Relaxed structures: TaNbW2

In TaNbW2, every Nb atom was replaced by Al, Ti or Mo. Each began in the structure of TaNbW2, and the atoms and the lattice relaxed within its symmetry.

TaNbW2 (Fm-3m), relaxed in LDA (ABINIT):
{"group": "Fm-3m", "cell": {"a": 6.365}, "sites": [["Nb", "4b", 0, 0, 0.5], ["Ta", "4a", 0, 0, 0], ["W", "8c", 0.25, 0.25, 0.25]]}

TaNbW2 (Fm-3m), relaxed in rMS-RPBEl (VASP):
{"group": "Fm-3m", "cell": {"a": 6.436}, "sites": [["Nb", "4b", 0, 0, 0.5], ["Ta", "4a", 0, 0, 0], ["W", "8c", 0.25, 0.25, 0.25]]}

TaNbW2 (Fm-3m), relaxed in LAK (VASP):
{"group": "Fm-3m", "cell": {"a": 6.546}, "sites": [["Nb", "4b", 0, 0, 0.5], ["Ta", "4a", 0, 0, 0], ["W", "8c", 0.25, 0.25, 0.25]]}

TaAlW2 (Fm-3m), unstable to distortion according to a learned potential, relaxed in LDA (ABINIT):
{"group": "Fm-3m", "cell": {"a": 6.273}, "sites": [["Al", "4b", 0, 0, 0.5], ["Ta", "4a", 0, 0, 0], ["W", "8c", 0.25, 0.25, 0.25]]}

TaAlW2 (Fm-3m), unstable to distortion according to a learned potential, relaxed in rMS-RPBEl (VASP):
{"group": "Fm-3m", "cell": {"a": 6.35}, "sites": [["Al", "4b", 0, 0, 0.5], ["Ta", "4a", 0, 0, 0], ["W", "8c", 0.25, 0.25, 0.25]]}

TaAlW2 (Fm-3m), unstable to distortion according to a learned potential, relaxed in LAK (VASP):
{"group": "Fm-3m", "cell": {"a": 6.428}, "sites": [["Al", "4b", 0, 0, 0.5], ["Ta", "4a", 0, 0, 0], ["W", "8c", 0.25, 0.25, 0.25]]}

TaTiW2 (Fm-3m), relaxed in LDA (ABINIT):
{"group": "Fm-3m", "cell": {"a": 6.297}, "sites": [["Ta", "4a", 0, 0, 0], ["Ti", "4b", 0, 0, 0.5], ["W", "8c", 0.25, 0.25, 0.25]]}

TaTiW2 (Fm-3m), relaxed in rMS-RPBEl (VASP):
{"group": "Fm-3m", "cell": {"a": 6.386}, "sites": [["Ta", "4a", 0, 0, 0], ["Ti", "4b", 0, 0, 0.5], ["W", "8c", 0.25, 0.25, 0.25]]}

TaTiW2 (Fm-3m), relaxed in LAK (VASP):
{"group": "Fm-3m", "cell": {"a": 6.492}, "sites": [["Ta", "4a", 0, 0, 0], ["Ti", "4b", 0, 0, 0.5], ["W", "8c", 0.25, 0.25, 0.25]]}

TaMoW2 (Fm-3m), relaxed in LDA (ABINIT):
{"group": "Fm-3m", "cell": {"a": 6.3}, "sites": [["Mo", "4b", 0, 0, 0.5], ["Ta", "4a", 0, 0, 0], ["W", "8c", 0.25, 0.25, 0.25]]}

TaMoW2 (Fm-3m), relaxed in rMS-RPBEl (VASP):
{"group": "Fm-3m", "cell": {"a": 6.37}, "sites": [["Mo", "4b", 0, 0, 0.5], ["Ta", "4a", 0, 0, 0], ["W", "8c", 0.25, 0.25, 0.25]]}

TaMoW2 (Fm-3m), relaxed in LAK (VASP):
{"group": "Fm-3m", "cell": {"a": 6.471}, "sites": [["Mo", "4b", 0, 0, 0.5], ["Ta", "4a", 0, 0, 0], ["W", "8c", 0.25, 0.25, 0.25]]}

TaMoW2 (Fm-3m), held on the lattice of TaNbW2, relaxed in r2SCAN (VASP):
{"group": "Fm-3m", "cell": {"a": 6.459}, "sites": [["Mo", "4b", 0, 0, 0.5], ["Ta", "4a", 0, 0, 0], ["W", "8c", 0.25, 0.25, 0.25]]}

TaMoW2 (Fm-3m), held on the lattice of TaNbW2, relaxed in PBEsol (VASP):
{"group": "Fm-3m", "cell": {"a": 6.415}, "sites": [["Mo", "4b", 0, 0, 0.5], ["Ta", "4a", 0, 0, 0], ["W", "8c", 0.25, 0.25, 0.25]]}

TaMoW2 (Fm-3m), held on the lattice of TaNbW2, relaxed in LDA (ABINIT):
{"group": "Fm-3m", "cell": {"a": 6.365}, "sites": [["Mo", "4b", 0, 0, 0.5], ["Ta", "4a", 0, 0, 0], ["W", "8c", 0.25, 0.25, 0.25]]}

TaMoW2 (Fm-3m), held on the lattice of TaNbW2, relaxed in rMS-RPBEl (VASP):
{"group": "Fm-3m", "cell": {"a": 6.436}, "sites": [["Mo", "4b", 0, 0, 0.5], ["Ta", "4a", 0, 0, 0], ["W", "8c", 0.25, 0.25, 0.25]]}

TaMoW2 (Fm-3m), held on the lattice of TaNbW2, relaxed in LAK (VASP):
{"group": "Fm-3m", "cell": {"a": 6.546}, "sites": [["Mo", "4b", 0, 0, 0.5], ["Ta", "4a", 0, 0, 0], ["W", "8c", 0.25, 0.25, 0.25]]}
